Ag5Cu (Amm2)

The starting structure is a calculated one from the Alexandria database (agm003204269).

We optimised the atoms and lattice with plane-wave r2SCAN in our DFT code, keeping the symmetry. For comparison we relaxed it with the hybrid HSE06 (our DFT code), PBEsol (our DFT code) and the machine-learned potential PET-MAD-S 1.6.

Computing times, on virtual CPUs of a shared AMD EPYC server
Method | k-points | One run
r2SCAN (our DFT code) | 12×8×12 | 3.2 min on 1 CPU
r2SCAN (VASP) | 12×8×12 | not given
PBEsol (our DFT code) | 12×8×12 | 1.9 min on 1 CPU
TASK (VASP) | 12×8×12 | not given
r2SCAN+SOC (our DFT code) | 12×8×12 | 2.3 min on 4 CPUs
HISS (our DFT code) | 10×7×10 | 61 s on 12 CPUs
HSE06 (our DFT code) | 10×7×10 | 62 s on 12 CPUs
PET-MAD-S 1.6 | n/a | under 1 s on 1 CPU
One run is the wall time to compute the 6-atom cell from scratch, at fixed geometry with those k-points, plus any analysis of its bands, orbitals and charges, which differs between methods.

HSE06 tends to make a metal's bands too wide and its moments too large, so a GGA is often nearer to measurement. The density of states is a broadened average over interpolated bands, and can be 20% or more from the value at the Fermi level itself.

The crystal is orthorhombic (Amm2). Its primitive cell in POSCAR format:
Ag5Cu
1.0
0 -2.8786 0
4.6595 0 0
0 1.4393 7.3471
Cu Ag
1 5
Direct
0.0014 0 0.0028
0.662 0 0.3239
0.3403 0 0.6806
0.8911 0.5 0.7823
0.5528 0.5 0.1057
0.2227 0.5 0.4453

Property | r2SCAN | HSE06 | PBEsol | PET-MAD-S 1.6
Formation energy (eV/atom) | 0.068 | 0.050 | 0.061 | 0.072
Volume per atom (Å³) | 16.42 | 16.93 | 15.88 | 16.48
Bulk modulus (GPa) | n/a | n/a | n/a | 92
Density of states within 0.4 eV of E_F (states/eV per atom) | 0.27 | 0.25 | 0.29 | n/a

It has no band gap in r2SCAN. It has none in HISS or HSE06 either.

At 0 K, PET-MAD-S 1.6 finds no imaginary vibration in a supercell of 48 atoms. In r2SCAN it is unstable against its elements.